Ba4PbTe5 (I4/mmm)

Ba4PbTe5 was derived from Ba4SrTe5 (I4/mmm) by replacing Sr by Pb.

Structure relaxed by HSE06 in our DFT code. Also run on that structure: rSCAN (VASP). Relaxed separately: r2SCAN (our DFT code) and the machine-learned potential PET-OMat-S.

Computing times, on virtual CPUs of a shared AMD EPYC server
Method | k-points | One run
HSE06 (our DFT code) | 3×3×3 | 78 s on 2 CPUs
r2SCAN (our DFT code) | 5×5×5 | 1.7 min on 1 CPU
rSCAN (VASP) | 5×5×5 | not given
DD-RSH-CAM (our DFT code) | 3×3×3 | 80 s on 2 CPUs
PET-OMat-S | n/a | under 1 s on 1 CPU
One run is the wall time to compute the 10-atom cell from scratch, at fixed geometry with those k-points, plus any analysis of its bands, orbitals and charges, which differs between methods. One run of DD-RSH-CAM (our DFT code) leaves out the run for its permittivity. Semilocal runs correct the energies, forces and stresses of HSE06 (our DFT code) for a coarse k-mesh, and a single run's time leaves them out.

A machine-learned potential finds that this structure, once disturbed, distorts and gains at least 8 meV per atom. Spin-orbit coupling is left out of the properties listed below, though the crystal holds Pb and Te. The HSE06 k-mesh is coarse, which can put its gap about 0.05 eV off.

Property | Method and value
Band gap (eV) | HSE06 gives 1.97, r2SCAN gives 1.70, rSCAN gives 1.65
Formation energy (eV/atom) | HSE06 gives −1.712, r2SCAN gives −1.775, PET-OMat-S gives −1.500
Volume per atom (Å³) | HSE06 gives 41.97, r2SCAN gives 42.33, PET-OMat-S gives 42.88
Bulk modulus (GPa) | PET-OMat-S gives 29
Harmonic-mean electron mass (m_e) | r2SCAN gives 0.218
Harmonic-mean hole mass (m_e) | r2SCAN gives 0.48

Local-orbital rev-vdW-DF2 in the program CP2K disagrees on the band gap, giving 1.04 eV.

At 0 K, HSE06 finds it unstable, with imaginary vibration at the zone centre (down to 63i cm⁻¹).

The crystal is tetragonal (I4/mmm). Its primitive cell in POSCAR format:
Ba4PbTe5
1.0
0 -4.9151 0
-4.9151 0 0
2.4575 -2.4575 -17.3746
Pb Te Ba
1 5 4
Direct
0 0 0
0.5 0.5 0
0.0962 0.9038 0.8076
0.9038 0.0962 0.1924
0.3004 0.6996 0.3993
0.6996 0.3004 0.6007
0.1989 0.8011 0.6023
0.8011 0.1989 0.3977
0.4023 0.5977 0.1954
0.5977 0.4023 0.8046

Ba has 6 Te at 3.39 to 3.57 Å.